Relaxed structures: CaHoPd2

Biaxial strain was applied to CaHoPd2 in the (001) plane. Positive strain is tensile. The atoms and the rest of the lattice relaxed, so that the only stress is the imposed one.

CaHoPd2 (Fm-3m), spin-polarized, not the ground state, relaxed in PBEsol (VASP):
{"group": "Fm-3m", "cell": {"a": 6.922}, "sites": [["Ca", "4b", 0, 0, 0.5], ["Ho", "4a", 0, 0, 0], ["Pd", "8c", 0.25, 0.25, 0.25]]}

CaHoPd2 (Fm-3m), -1.5% biaxial strain in the (001) plane, spin-polarized, not the ground state, relaxed in PBEsol (VASP):
{"group": "I4/mmm", "cell": {"a": 4.821, "c": 7.031}, "sites": [["Ca", "2b", 0, 0, 0.5], ["Ho", "2a", 0, 0, 0], ["Pd", "4d", 0, 0.5, 0.25]]}

CaHoPd2 (Fm-3m), +1.5% biaxial strain in the (001) plane, spin-polarized, not the ground state, relaxed in PBEsol (VASP):
{"group": "I4/mmm", "cell": {"a": 4.967, "c": 6.818}, "sites": [["Ca", "2b", 0, 0, 0.5], ["Ho", "2a", 0, 0, 0], ["Pd", "4d", 0, 0.5, 0.25]]}

CaHoPd2 (Fm-3m), +3% biaxial strain in the (001) plane, spin-polarized, not the ground state, relaxed in PBEsol (VASP):
{"group": "I4/mmm", "cell": {"a": 5.041, "c": 6.722}, "sites": [["Ca", "2b", 0, 0, 0.5], ["Ho", "2a", 0, 0, 0], ["Pd", "4d", 0, 0.5, 0.25]]}

CaHoPd2 (Fm-3m), +3% biaxial strain in the (001) plane, other dimensions held, spin-polarized, not the ground state, relaxed in PBEsol (VASP):
{"group": "I4/mmm", "cell": {"a": 5.041, "c": 6.921}, "sites": [["Ca", "2b", 0, 0, 0.5], ["Ho", "2a", 0, 0, 0], ["Pd", "4d", 0, 0.5, 0.25]]}
